Relaxed structures: Ba2ZnSn

In Ba2ZnSn, one Ba atom in 16 was replaced by Ca or Sr. All runs used one cell of 32 atoms, in which the atoms and the lattice relaxed.

Ba2ZnSn (Fm-3m), relaxed in r2SCAN (VASP):
{"group": "Fm-3m", "cell": {"a": 8.385}, "sites": [["Ba", "8c", 0.25, 0.25, 0.25], ["Sn", "4b", 0, 0, 0.5], ["Zn", "4a", 0, 0, 0]]}

Ba2ZnSn (Fm-3m), relaxed in GAM (VASP):
{"group": "Fm-3m", "cell": {"a": 8.614}, "sites": [["Ba", "8c", 0.25, 0.25, 0.25], ["Sn", "4b", 0, 0, 0.5], ["Zn", "4a", 0, 0, 0]]}

Ca substituting for Ba in Ba2ZnSn (Fm-3m), 1 in 16, relaxed in r2SCAN (VASP):
{"group": "F-43m", "cell": {"a": 16.667}, "sites": [["Ba", "4b", 0, 0, 0.5], ["Ba", "4c", 0.25, 0.25, 0.25], ["Ba", "4d", 0.25, 0.25, 0.75], ["Ba", "24f", 0, 0, 0.2497], ["Ba", "24g", 0.0023, 0.25, 0.25], ["Ca", "4a", 0, 0, 0], ["Sn", "16e", 0.119, 0.119, 0.881], ["Sn", "16e", 0.1235, 0.1235, 0.3765], ["Zn", "16e", 0.1162, 0.1162, 0.1162], ["Zn", "16e", 0.1233, 0.1233, 0.6233]]}

Ca substituting for Ba in Ba2ZnSn (Fm-3m), 1 in 16, relaxed in PBEsol (VASP):
{"group": "F-43m", "cell": {"a": 16.353}, "sites": [["Ba", "4b", 0, 0, 0.5], ["Ba", "4c", 0.25, 0.25, 0.25], ["Ba", "4d", 0.25, 0.25, 0.75], ["Ba", "24f", 0, 0, 0.25], ["Ba", "24g", 0.0019, 0.25, 0.25], ["Ca", "4a", 0, 0, 0], ["Sn", "16e", 0.1191, 0.1191, 0.8809], ["Sn", "16e", 0.1237, 0.1237, 0.3763], ["Zn", "16e", 0.1177, 0.1177, 0.1177], ["Zn", "16e", 0.1233, 0.1233, 0.6233]]}

Ca substituting for Ba in Ba2ZnSn (Fm-3m), 1 in 16, relaxed in GAM (VASP):
{"group": "F-43m", "cell": {"a": 17.107}, "sites": [["Ba", "4b", 0, 0, 0.5], ["Ba", "4c", 0.25, 0.25, 0.25], ["Ba", "4d", 0.25, 0.25, 0.75], ["Ba", "24f", 0, 0, 0.2487], ["Ba", "24g", 0.0015, 0.25, 0.25], ["Ca", "4a", 0, 0, 0], ["Sn", "16e", 0.1199, 0.1199, 0.8801], ["Sn", "16e", 0.1239, 0.1239, 0.3761], ["Zn", "16e", 0.1205, 0.1205, 0.1205], ["Zn", "16e", 0.1241, 0.1241, 0.6241]]}

Sr substituting for Ba in Ba2ZnSn (Fm-3m), 1 in 16, relaxed in r2SCAN (VASP):
{"group": "F-43m", "cell": {"a": 16.722}, "sites": [["Ba", "4b", 0, 0, 0.5], ["Ba", "4c", 0.25, 0.25, 0.25], ["Ba", "4d", 0.25, 0.25, 0.75], ["Ba", "24f", 0, 0, 0.2499], ["Ba", "24g", 0.0012, 0.25, 0.25], ["Sn", "16e", 0.1222, 0.1222, 0.8778], ["Sn", "16e", 0.1242, 0.1242, 0.3758], ["Sr", "4a", 0, 0, 0], ["Zn", "16e", 0.1211, 0.1211, 0.1211], ["Zn", "16e", 0.1239, 0.1239, 0.6239]]}

Sr substituting for Ba in Ba2ZnSn (Fm-3m), 1 in 16, relaxed in PBEsol (VASP):
{"group": "F-43m", "cell": {"a": 16.407}, "sites": [["Ba", "4b", 0, 0, 0.5], ["Ba", "4c", 0.25, 0.25, 0.25], ["Ba", "4d", 0.25, 0.25, 0.75], ["Ba", "24f", 0, 0, 0.2502], ["Ba", "24g", 0.0011, 0.25, 0.25], ["Sn", "16e", 0.1222, 0.1222, 0.8778], ["Sn", "16e", 0.1243, 0.1243, 0.3757], ["Sr", "4a", 0, 0, 0], ["Zn", "16e", 0.1225, 0.1225, 0.1225], ["Zn", "16e", 0.1247, 0.1247, 0.6247]]}

Sr substituting for Ba in Ba2ZnSn (Fm-3m), 1 in 16, relaxed in GAM (VASP):
{"group": "F-43m", "cell": {"a": 17.168}, "sites": [["Ba", "4b", 0, 0, 0.5], ["Ba", "4c", 0.25, 0.25, 0.25], ["Ba", "4d", 0.25, 0.25, 0.75], ["Ba", "24f", 0, 0, 0.2494], ["Ba", "24g", 0.0009, 0.25, 0.25], ["Sn", "16e", 0.1225, 0.1225, 0.8775], ["Sn", "16e", 0.1245, 0.1245, 0.3755], ["Sr", "4a", 0, 0, 0], ["Zn", "16e", 0.1232, 0.1232, 0.1232], ["Zn", "16e", 0.1248, 0.1248, 0.6248]]}
